Relaxed structures: UPd2Si2

In UPd2Si2, every Si atom was replaced by Ga, Ge, Sn or Pb. Each began in the structure of UPd2Si2, and the atoms and the lattice relaxed within its symmetry.

UPd2Ga2 (I4/mmm), spin-polarized, relaxed in LDA (our DFT code):
{"group": "I4/mmm", "cell": {"a": 3.977, "c": 10.751}, "sites": [["Ga", "4e", 0, 0, 0.3867], ["Pd", "4d", 0, 0.5, 0.25], ["U", "2a", 0, 0, 0]]}

UPd2Ga2 (I4/mmm), spin-polarized, relaxed in r2SCAN (our DFT code):
{"group": "I4/mmm", "cell": {"a": 4.082, "c": 11.112}, "sites": [["Ga", "4e", 0, 0, 0.3826], ["Pd", "4d", 0, 0.5, 0.25], ["U", "2a", 0, 0, 0]]}

UPd2Ga2 (I4/mmm), spin-polarized, relaxed in HSE06 (our DFT code):
{"group": "I4/mmm", "cell": {"a": 4.075, "c": 11.266}, "sites": [["Ga", "4e", 0, 0, 0.3817], ["Pd", "4d", 0, 0.5, 0.25], ["U", "2a", 0, 0, 0]]}

UPd2Ge2 (I4/mmm), spin-polarized, relaxed in PBEsol (VASP):
{"group": "I4/mmm", "cell": {"a": 4.082, "c": 10.488}, "sites": [["Ge", "4e", 0, 0, 0.3863], ["Pd", "4d", 0, 0.5, 0.25], ["U", "2a", 0, 0, 0]]}

UPd2Ge2 (I4/mmm), spin-polarized, relaxed in LDA (our DFT code):
{"group": "I4/mmm", "cell": {"a": 4.064, "c": 10.345}, "sites": [["Ge", "4e", 0, 0, 0.3858], ["Pd", "4d", 0, 0.5, 0.25], ["U", "2a", 0, 0, 0]]}

UPd2Ge2 (I4/mmm), spin-polarized, relaxed in r2SCAN (our DFT code):
{"group": "I4/mmm", "cell": {"a": 4.191, "c": 10.53}, "sites": [["Ge", "4e", 0, 0, 0.3833], ["Pd", "4d", 0, 0.5, 0.25], ["U", "2a", 0, 0, 0]]}

UPd2Ge2 (I4/mmm), spin-polarized, relaxed in HSE06 (our DFT code):
{"group": "I4/mmm", "cell": {"a": 4.219, "c": 10.451}, "sites": [["Ge", "4e", 0, 0, 0.382], ["Pd", "4d", 0, 0.5, 0.25], ["U", "2a", 0, 0, 0]]}

UPd2Sn2 (I4/mmm), spin-polarized, unstable to distortion according to a learned potential, relaxed in LDA (our DFT code):
{"group": "I4/mmm", "cell": {"a": 4.326, "c": 10.976}, "sites": [["Pd", "4d", 0, 0.5, 0.25], ["Sn", "4e", 0, 0, 0.3782], ["U", "2a", 0, 0, 0]]}

UPd2Sn2 (I4/mmm), spin-polarized, unstable to distortion according to a learned potential, relaxed in r2SCAN (our DFT code):
{"group": "I4/mmm", "cell": {"a": 4.468, "c": 11.173}, "sites": [["Pd", "4d", 0, 0.5, 0.25], ["Sn", "4e", 0, 0, 0.375], ["U", "2a", 0, 0, 0]]}

UPd2Pb2 (I4/mmm), spin-polarized, unstable to distortion according to a learned potential, relaxed in LDA (our DFT code):
{"group": "I4/mmm", "cell": {"a": 4.451, "c": 11.181}, "sites": [["Pb", "4e", 0, 0, 0.3753], ["Pd", "4d", 0, 0.5, 0.25], ["U", "2a", 0, 0, 0]]}

UPd2Pb2 (I4/mmm), spin-polarized, unstable to distortion according to a learned potential, relaxed in r2SCAN (our DFT code):
{"group": "I4/mmm", "cell": {"a": 4.609, "c": 11.387}, "sites": [["Pb", "4e", 0, 0, 0.3717], ["Pd", "4d", 0, 0.5, 0.25], ["U", "2a", 0, 0, 0]]}
